Relaxed structures: Zn4TeSe2S

In Zn4TeSe2S, a fraction x of the Zn atoms was replaced by Cd. Every composition used one cell of 8 atoms with 4 of these sites, and the atoms and the lattice relaxed.

Zn4TeSe2S (P-42m), relaxed in r2SCAN (VASP):
{"group": "P-42m", "cell": {"a": 5.703, "c": 5.724}, "sites": [["S", "1c", 0, 0, 0.5], ["Se", "2e", 0, 0.5, 0], ["Te", "1b", 0.5, 0.5, 0.5], ["Zn", "4n", 0.2346, 0.2346, 0.7517]]}

Zn3CdTeSe2S (Cm), relaxed in PBEsol (VASP):
{"group": "Cm", "cell": {"a": 8.184, "b": 8.187, "c": 5.795, "beta": 90.46}, "sites": [["Cd", "2a", 0.0166, 0, 0.0041], ["S", "2a", 0.2606, 0, 0.7363], ["Se", "4b", 0.4983, 0.238, 0.261], ["Te", "2a", 0.2397, 0.5, 0.7405], ["Zn", "2a", 0.4849, 0, 0.0006], ["Zn", "4b", 0.2508, 0.2347, 0.4983]]}

Zn2Cd2TeSe2S (P2), relaxed in PBEsol (VASP):
{"group": "P2", "cell": {"a": 5.87, "b": 5.957, "c": 5.877, "beta": 90.72}, "sites": [["Cd", "2e", 0.2367, 0.9836, 0.2467], ["S", "1b", 0, 0.7285, 0.5], ["Se", "1a", 0, 0.2762, 0], ["Se", "1c", 0.5, 0.7273, 0], ["Te", "1d", 0.5, 0.2733, 0.5], ["Zn", "2e", 0.2323, 0.5138, 0.7508]]}

ZnCd3TeSe2S (Cm), relaxed in r2SCAN (VASP):
{"group": "Cm", "cell": {"a": 8.572, "b": 8.554, "c": 6.07, "beta": 90.63}, "sites": [["Cd", "2a", 0.0156, 0.5, 0.5026], ["Cd", "4b", 0.2524, 0.2634, 0.9972], ["S", "2a", 0.2614, 0.5, 0.2635], ["Se", "4b", 0.4991, 0.2629, 0.7378], ["Te", "2a", 0.2371, 0, 0.2629], ["Zn", "2a", 0.4829, 0.5, 0.5011]]}

ZnCd3TeSe2S (Cm), relaxed in PBEsol (VASP):
{"group": "Cm", "cell": {"a": 8.509, "b": 8.491, "c": 6.017, "beta": 90.62}, "sites": [["Cd", "2a", 0.0156, 0.5, 0.5023], ["Cd", "4b", 0.2525, 0.2634, 0.9975], ["S", "2a", 0.2608, 0.5, 0.2626], ["Se", "4b", 0.4994, 0.2625, 0.7381], ["Te", "2a", 0.2371, 0, 0.2631], ["Zn", "2a", 0.4826, 0.5, 0.5008]]}

Cd4TeSe2S (P-42m), relaxed in r2SCAN (VASP):
{"group": "P-42m", "cell": {"a": 6.176, "c": 6.186}, "sites": [["Cd", "4n", 0.2354, 0.2354, 0.7525], ["S", "1c", 0, 0, 0.5], ["Se", "2e", 0, 0.5, 0], ["Te", "1b", 0.5, 0.5, 0.5]]}
